Relaxed structures: Li2MgSi

In Li2MgSi, one Si atom in 8 was replaced by N, P or As. All runs used one cell of 32 atoms, in which the atoms and the lattice relaxed.

Li2MgSi (P-43m), relaxed in PBEsol (VASP):
{"group": "P-43m", "cell": {"a": 6.318}, "sites": [["Li", "1b", 0.5, 0.5, 0.5], ["Li", "3c", 0, 0.5, 0.5], ["Li", "4e", 0.2721, 0.2721, 0.7279], ["Mg", "1a", 0, 0, 0], ["Mg", "3d", 0, 0, 0.5], ["Si", "4e", 0.2531, 0.2531, 0.2531]]}

N substituting for Si in Li2MgSi (P-43m), 1 in 8, relaxed in PBEsol (VASP):
{"group": "R3m", "cell": {"a": 8.804, "c": 22.087}, "sites": [["Li", "3a", 0, 0, 0.1401], ["Li", "3a", 0, 0, 0.2487], ["Li", "3a", 0, 0, 0.6241], ["Li", "3a", 0, 0, 0.7422], ["Li", "9b", 0.1686, 0.3372, 0.8321], ["Li", "9b", 0.1721, 0.3442, 0.33], ["Li", "9b", 0.1731, 0.3462, 0.4443], ["Li", "9b", 0.1881, 0.3762, 0.9612], ["Mg", "3a", 0, 0, 0.0044], ["Mg", "3a", 0, 0, 0.5014], ["Mg", "9b", 0.0083, 0.5042, 0.7521], ["Mg", "9b", 0.1915, 0.383, 0.5792], ["N", "3a", 0, 0, 0.9098], ["Si", "3a", 0, 0, 0.3758], ["Si", "9b", 0.004, 0.502, 0.8766], ["Si", "9b", 0.0094, 0.5047, 0.3756]]}

P substituting for Si in Li2MgSi (P-43m), 1 in 8, relaxed in PBEsol (VASP):
{"group": "R3m", "cell": {"a": 8.922, "c": 21.867}, "sites": [["Li", "3a", 0, 0, 0.1374], ["Li", "3a", 0, 0, 0.2489], ["Li", "3a", 0, 0, 0.6388], ["Li", "3a", 0, 0, 0.7522], ["Li", "9b", 0.1669, 0.3337, 0.8329], ["Li", "9b", 0.1682, 0.3364, 0.3322], ["Li", "9b", 0.1762, 0.3524, 0.4515], ["Li", "9b", 0.1863, 0.3726, 0.9567], ["Mg", "3a", 0, 0, 0.0011], ["Mg", "3a", 0, 0, 0.5017], ["Mg", "9b", 0.0021, 0.5011, 0.2498], ["Mg", "9b", 0.0045, 0.5023, 0.7503], ["P", "3a", 0, 0, 0.8743], ["Si", "3a", 0, 0, 0.3743], ["Si", "9b", 0.0072, 0.5036, 0.375], ["Si", "9b", 0.0075, 0.5037, 0.8753]]}

As substituting for Si in Li2MgSi (P-43m), 1 in 8, relaxed in PBEsol (VASP):
{"group": "R3m", "cell": {"a": 8.95, "c": 21.938}, "sites": [["As", "3a", 0, 0, 0.8731], ["Li", "3a", 0, 0, 0.1372], ["Li", "3a", 0, 0, 0.2492], ["Li", "3a", 0, 0, 0.6386], ["Li", "3a", 0, 0, 0.7499], ["Li", "9b", 0.1676, 0.3353, 0.3327], ["Li", "9b", 0.1691, 0.3381, 0.8323], ["Li", "9b", 0.1778, 0.3555, 0.4526], ["Li", "9b", 0.185, 0.37, 0.956], ["Mg", "3a", 0, 0, 0.0025], ["Mg", "3a", 0, 0, 0.501], ["Mg", "9b", 0.0028, 0.5014, 0.7502], ["Mg", "9b", 0.0071, 0.5036, 0.2506], ["Si", "3a", 0, 0, 0.3739], ["Si", "9b", 0.0067, 0.5034, 0.3752], ["Si", "9b", 0.0071, 0.5035, 0.8753]]}
